MoWSi4 (Pmmn)

This crystal was built from MoSi2 (I4/mmm) by making a 2 + 2 superlattice of Mo and W (100) planes.

We optimised the atoms and lattice with plane-wave PBEsol in GPAW, keeping the symmetry. For comparison we relaxed it with the machine-learned potential PET-OMAD-S and PBE (VASP).

Computing times, on virtual CPUs of a shared server
Method | k-points | One run
PBEsol (GPAW) | 9×5×4 | 3.4 min on 2 CPUs
PBE (VASP) | 9×5×4 | not given
LAK (VASP) | 9×5×4 | not given
PET-OMAD-S | n/a | under 1 s on 1 CPU
One run is the wall time to compute the 12-atom cell from scratch, at fixed geometry with those k-points, plus any analysis of its bands, orbitals and charges, which differs between methods.

The density of states is a broadened average over interpolated bands, and can be 20% or more from the value at the Fermi level itself.

The crystal is orthorhombic (Pmmn). Its primitive cell in extended XYZ format, in Å:
12
Lattice="0 3.1998 0 0 0 6.4048 7.8261 0 0" pbc="T T T"
Si 2.62 0 6.401
Si 2.62 0 3.206
Si 6.533 1.6 1.605
Si 6.533 1.6 4.8
Si 5.206 0 6.401
Si 5.206 0 3.206
Si 1.293 1.6 1.605
Si 1.293 1.6 4.8
W 0 0 6.403
W 3.913 1.6 1.603
Mo 0 0 3.204
Mo 3.913 1.6 4.802

Property | Method and value
Formation energy (eV/atom) | PBEsol gives −0.519, PET-OMAD-S gives −0.522, PBE gives −0.418
Volume per atom (Å³) | PBEsol gives 13.37, PET-OMAD-S gives 13.33, PBE gives 13.60
Bulk modulus (GPa) | PET-OMAD-S gives 208
Density of states within 0.4 eV of E_F (states/eV per atom) | PBEsol gives 0.12, PBE gives 0.13

It has no band gap in PBEsol, and the states at the Fermi level are mainly Mo d and W d.

At 0 K, PET-OMAD-S finds no imaginary vibration in a supercell of 24 atoms.